C12F8N4S2 (C2/m)

C12F8N4S2 was built from C12H8N4O2 (C2/m) by replacing H by Cl, then replacing O by S, then replacing Cl by F.

How was it computed?
We optimised the atoms and lattice with plane-wave r2SCAN+D3(BJ), keeping the symmetry. We then ran the hybrid HSE06+D3(BJ) on the result. For comparison we relaxed it with rVV10.

Computing times, on virtual CPUs of a shared AMD EPYC server
Method | k-points | One run
r2SCAN+D3(BJ) | 6×6×3 | 2.6 min on 1 CPU
rVV10 | 6×6×3 | 1.8 min on 1 CPU
r2SCAN+rVV10 | 6×6×3 | 53 s on 2 CPUs
HISS+SOC | 4×4×2 | 3.5 min on 16 CPUs
HSE06+D3(BJ) | 6×6×3 | 2.4 min on 8 CPUs
One run is the wall time to compute the 26-atom cell from scratch, at fixed geometry with those k-points, plus any analysis of its bands, orbitals and charges, which differs between methods.

An atom moved by 0.9 Å as the cell relaxed, so its bonds may not be those that it was built with. The cell's proportions changed by 30% as it relaxed. A machine-learned potential finds that this structure, once disturbed, distorts and gains at least 31 meV per atom. The formation energy's elemental references include diamond-cubic C and the S8 molecule.

Where are the atoms?
Monoclinic, C2/m (No. 12), with a = 10.157 Å, b = 6.198 Å, c = 10.468 Å, β = 92.2°
F 4i (0.2426, 0, 0.4362), 4i (0.0269, 0, 0.2651), 4i (0.8620, 0, 0.0146), 4i (0.5984, 0, 0.0847)
C 4i (0.4556, 0, 0.3686), 4i (0.5967, 0, 0.3964), 4i (0.3672, 0, 0.4756), 4i (0.1022, 0, 0.7509), 4i (0.8241, 0, 0.1340), 4i (0.6956, 0, 0.1696)
N 4i (0.6942, 0, 0.3015), 4i (0.1761, 0, 0.6522)
S 4i (0.3815, 0, 0.2255)

What does the calculation predict?
Method | Band gap (eV) | Formation energy (eV/atom) | Volume per atom (Å³) | Harmonic-mean hole mass (m_e)
r2SCAN+D3(BJ) | 0.56 | −0.332 | 12.66 | 1.45
HSE06+D3(BJ) | 1.05 | n/a | n/a | 1.50
rVV10 | 0.42 | −0.329 | 12.64 | n/a

In r2SCAN+D3(BJ) the gap is indirect; the valence edge is mainly C p and S p; the conduction edge is mainly S p and C p.